Relaxed structures: Sc7Hf2

The amount of Y in Sc7Hf2 was varied, by putting it in place of one Sc atom (next to 2 Hf and 10 Sc) in cells of 27 and 9 atoms. In each cell the atoms and the lattice relaxed.

Sc7Hf2 (P-31m), relaxed in PBEsol:
{"group": "P-31m", "cell": {"a": 5.5, "c": 7.851}, "sites": [["Hf", "2c", "1/3", "2/3", 0], ["Sc", "1a", 0, 0, 0], ["Sc", "6k", 0, 0.3375, 0.3245]]}

Sc7Hf2 (P-31m), relaxed in HSE06:
{"group": "P-31m", "cell": {"a": 5.645, "c": 8.032}, "sites": [["Hf", "2c", "1/3", "2/3", 0], ["Sc", "1a", 0, 0, 0], ["Sc", "6k", 0, 0.3374, 0.3211]]}

Y substituting for Sc (next to 2 Hf and 10 Sc) in Sc7Hf2 (P-31m), 4.76% Y, relaxed in r2SCAN:
27
Lattice="0 9.7378 0 8.4289 -4.8689 0.002 2.8077 -4.8689 -8.0402" pbc="T T T"
Hf 8.427 -8.111 -8.036
Hf 8.427 -1.627 -8.036
Sc 5.62 0 -8.037
Sc 10.318 -4.869 -5.457
Sc 10.258 -8.074 -5.446
Sc 7.501 -6.526 -5.446
Y 4.688 -4.869 -5.412
Sc 7.501 -3.212 -5.446
Sc 10.258 -1.664 -5.446
Sc 4.666 -1.608 -5.446
Sc 7.515 0 -5.442
Sc 4.666 1.608 -5.446
Sc 3.756 -3.206 -2.567
Sc 6.573 -1.644 -2.592
Sc 3.724 0 -2.6
Sc 0.949 1.648 -2.599
Sc 6.573 1.644 -2.592
Sc 3.756 3.206 -2.567
Sc 0.916 4.869 -2.594
Sc 6.551 4.869 -2.565
Sc 0.949 8.09 -2.599
Sc 5.618 0 -0.004
Hf 2.82 1.644 -0.025
Hf 0.004 3.247 -0.005
Sc 8.409 4.869 -0.021
Hf 0.004 6.491 -0.005
Hf 2.82 8.094 -0.025

Y substituting for Sc (next to 2 Hf and 10 Sc) in Sc7Hf2 (P-31m), 4.76% Y, relaxed in PBEsol:
27
Lattice="0 9.5679 0 8.2835 -4.7839 0.001 2.7603 -4.7839 -7.8688" pbc="T T T"
Sc 10.085 -7.936 -5.318
Sc 7.371 -6.411 -5.316
Y 4.61 -4.784 -5.285
Sc 10.141 -4.784 -5.326
Sc 7.371 -3.157 -5.316
Sc 4.587 -1.582 -5.316
Sc 10.085 -1.632 -5.318
Sc 7.385 0 -5.317
Sc 4.587 1.582 -5.316
Sc 6.46 -1.614 -2.55
Sc 3.662 0 -2.555
Sc 0.933 1.618 -2.555
Sc 6.46 1.614 -2.55
Sc 0.899 4.784 -2.553
Sc 0.933 7.95 -2.555
Sc 3.691 -3.153 -2.529
Sc 3.691 3.153 -2.529
Sc 6.436 4.784 -2.529
Hf 5.523 -3.184 0.001
Sc 5.523 0 -0.003
Hf 2.77 1.613 -0.022
Hf 0.003 3.191 -0.004
Hf 5.523 3.184 0.001
Sc 2.762 4.784 -0.001
Sc 8.265 4.784 -0.019
Hf 0.003 6.377 -0.004
Hf 2.77 7.955 -0.022

Y substituting for Sc (next to 2 Hf and 10 Sc) in Sc7Hf2 (P-31m), 4.76% Y, relaxed in HSE06:
27
Lattice="0 9.8119 0 8.4904 -4.9059 0.0091 2.8215 -4.9059 -8.0699" pbc="T T T"
Hf 8.479 -8.172 -8.063
Hf 8.479 -1.64 -8.063
Sc 5.652 0 -8.061
Sc 10.328 -8.137 -5.471
Sc 7.558 -6.573 -5.475
Sc 10.385 -4.906 -5.482
Sc 7.558 -3.239 -5.475
Sc 10.328 -1.675 -5.471
Sc 4.692 -1.615 -5.477
Sc 7.559 0 -5.473
Sc 4.692 1.615 -5.477
Y 4.714 -4.906 -5.433
Sc 3.781 -3.224 -2.562
Sc 6.622 -1.655 -2.584
Sc 3.751 0 -2.591
Sc 0.956 1.664 -2.593
Sc 6.622 1.655 -2.584
Sc 3.781 3.224 -2.562
Sc 0.913 4.906 -2.594
Sc 6.603 4.906 -2.555
Sc 0.956 8.148 -2.593
Sc 5.66 0 0.004
Hf 2.841 1.66 -0.027
Hf 0.004 3.277 -0.008
Sc 8.471 4.906 -0.014
Hf 0.004 6.535 -0.008
Hf 2.841 8.152 -0.027

Y substituting for Sc (next to 2 Hf and 10 Sc) in Sc7Hf2 (P-31m), 14.3% Y, relaxed in r2SCAN:
9
Lattice="5.6532 0 0.0102 -2.8266 4.9005 -0.0051 0.0145 0 8.1025" pbc="T T T"
Y 1.884 0 2.639
Sc 4.688 1.651 2.611
Sc 1.861 3.25 2.606
Sc 3.787 0 5.52
Sc 0.975 1.676 5.518
Sc 3.802 3.224 5.523
Sc 5.648 0 8.087
Hf 2.854 1.659 8.081
Hf 0.028 3.241 8.075

Y substituting for Sc (next to 2 Hf and 10 Sc) in Sc7Hf2 (P-31m), 14.3% Y, relaxed in PBEsol:
9
Lattice="5.5528 0 0.0019 -2.7764 4.8135 -0.001 0.0027 0 7.9323" pbc="T T T"
Y 1.855 0 2.592
Sc 4.607 1.622 2.566
Sc 1.831 3.192 2.565
Sc 3.701 0 5.384
Sc 0.945 1.641 5.385
Sc 3.721 3.173 5.386
Sc 5.538 0 7.91
Hf 2.791 1.627 7.909
Hf 0.015 3.187 7.908

Y substituting for Sc (next to 2 Hf and 10 Sc) in Sc7Hf2 (P-31m), 14.3% Y, relaxed in HSE06:
9
Lattice="5.6931 0 0.0716 -2.8465 4.95 -0.0358 0.1026 0 8.125" pbc="T T T"
Sc 4.723 1.662 2.648
Sc 1.876 3.288 2.613
Y 1.881 0 2.674
Sc -1.758 3.244 5.525
Sc 3.895 0 5.591
Sc 1.088 1.706 5.56
Hf 2.954 1.683 8.124
Hf 0.107 3.267 8.088
Sc 5.776 0 8.178
